Orthorhombic WNbSi from first principles

This crystal was built from WMoSi (Pmn21; itself made from W2C by substitution) by replacing Mo by Nb.

We optimised the atoms and lattice with plane-wave r2SCAN in our DFT code, keeping the symmetry. For comparison we relaxed it with PBEsol (our DFT code).

Computing times, on virtual CPUs of a shared AMD EPYC server
Method | k-points | One run
r2SCAN (our DFT code) | 12×6×9 | 69 s on 1 CPU
PBEsol (our DFT code) | 12×6×9 | 50 s on 1 CPU
mBEEF (VASP) | 12×6×9 | not given
SCAN (VASP) | 12×6×9 | not given
HSE06 (our DFT code) | 10×5×7 | 57 s on 4 CPUs
HISS+SOC (our DFT code) | 10×5×7 | 4.5 min on 12 CPUs
PBEsol+DMFT (w2dynamics) | 10×8×6 | not given
One run is the wall time to compute the 6-atom cell from scratch, at fixed geometry with those k-points, plus any analysis of its bands, orbitals and charges, which differs between methods. DMFT's k-points and times are for primitive cells, which can have fewer atoms, and one run covers its bands and all the iterations of its loop.

The plasma energy is the unscreened one, from the bands' slopes on the Fermi surface, which was sampled on a fine grid of its own, and not on the k-mesh. It is not the plasmon's energy, which is shifted by transitions between bands. Among metals that have been measured, Drude fits to optical data mostly come within 10% of such values for simple and noble metals. They are up to about 40% lower for transition metals and their compounds, and lower still for strongly correlated ones. The mean over directions is a root mean square. Spin-orbit coupling can matter with W: in tests on metals with 5d elements, it lowered the plasma energy by 5% typically and 17% at most. The resistivity is only the part that phonons cause in a perfect, ordered crystal, by the Boltzmann equation with harmonic phonons and no thermal expansion. In tests, half of 74 compounds measured 1.1 to 2 times r2SCAN's value, or 1.2 to 2.1 times PBEsol's, in part from their defects. A quarter measured more, carbides often several times as much, and a few about a third less than was computed. Spin-orbit coupling is left out, and can matter with W: in tests with Ta, W, Re, Ir and Pt, leaving it out put the resistivity 4 to 36% low. The mean over directions is the inverse of the mean conductivity, and is near a polycrystal's value.

{"space_group": "Pmmn (No. 59, origin choice 1)", "abc_angstrom": [3.28, 4.151, 6.937], "angles": [90, 90, 90], "sites": [["Si", "2b", 0, 0.5, 0.2255], ["Nb", "2b", 0.5, 0, 0.1499], ["W", "2a", 0, 0, 0.4877]]}

At 0 K, r2SCAN finds no imaginary vibration in a supercell of 144 atoms.

Formation energy (eV/atom): r2SCAN gives −0.391, PBEsol gives −0.420
Volume per atom (Å³): r2SCAN gives 15.74, PBEsol gives 15.51
Resistivity from phonons at 300 K (mean over directions), in μΩ cm: r2SCAN gives 33.5, PBEsol gives 30.0
Drude plasma energy (mean over directions), in eV: r2SCAN gives 4.13, PBEsol gives 4.05

It has no band gap in r2SCAN, and the states at the Fermi level are mainly Nb d and W d. It has none in HSE06 or HISS+SOC either. Dynamical mean-field theory (PBEsol+DMFT in w2dynamics; U = 3 eV and J = 0.48 eV on Nb d) describes the paramagnet at 600 K. Such results depend on U and J. The paramagnet is a Fermi liquid. It has a mass enhancement of 1.1 and no large unscreened d moment.